Relaxed structures: LiPd2FeO4

Biaxial strain was applied to LiPd2FeO4 in the (010) plane. Positive strain is tensile. Indices refer to the conventional cell of the ordered crystal (C2/m). On the hexagonal axes of the simpler crystal in which Li and Fe aren't told apart, (010) is of the type {11-20}. The atoms and the rest of the lattice relaxed, so that the only stress is the imposed one.

LiPd2FeO4 (C2/m), +1% biaxial strain in the (010) plane, spin-polarized, relaxed in PBE (VASP):
{"group": "C2/m", "cell": {"a": 12.165, "b": 2.799, "c": 5.106, "beta": 96.75}, "sites": [["Fe", "2b", 0, 0.5, 0], ["Li", "2c", 0, 0, 0.5], ["O", "4i", 0.0853, 0, 0.1846], ["O", "4i", 0.0878, 0.5, 0.7258], ["Pd", "4i", 0.2487, 0.5, 0.7691]]}

LiPd2FeO4 (C2/m), +2% biaxial strain in the (010) plane, spin-polarized, relaxed in PBE (VASP):
{"group": "C2/m", "cell": {"a": 12.285, "b": 2.783, "c": 5.157, "beta": 96.75}, "sites": [["Fe", "2b", 0, 0.5, 0], ["Li", "2c", 0, 0, 0.5], ["O", "4i", 0.0854, 0, 0.1841], ["O", "4i", 0.0884, 0.5, 0.7292], ["Pd", "4i", 0.2487, 0.5, 0.7707]]}

LiPd2FeO4 (C2/m), +3% biaxial strain in the (010) plane, spin-polarized, relaxed in PBE (VASP):
{"group": "C2/m", "cell": {"a": 12.405, "b": 2.768, "c": 5.207, "beta": 96.75}, "sites": [["Fe", "2b", 0, 0.5, 0], ["Li", "2c", 0, 0, 0.5], ["O", "4i", 0.0855, 0, 0.1833], ["O", "4i", 0.089, 0.5, 0.7324], ["Pd", "4i", 0.2486, 0.5, 0.7724]]}

LiPd2FeO4 (C2/m), +3% biaxial strain in the (010) plane, other dimensions held, spin-polarized, relaxed in PBE (VASP):
{"group": "C2/m", "cell": {"a": 12.405, "b": 2.818, "c": 5.207, "beta": 96.75}, "sites": [["Fe", "2b", 0, 0.5, 0], ["Li", "2c", 0, 0, 0.5], ["O", "4i", 0.0851, 0, 0.1821], ["O", "4i", 0.089, 0.5, 0.7331], ["Pd", "4i", 0.249, 0.5, 0.7745]]}
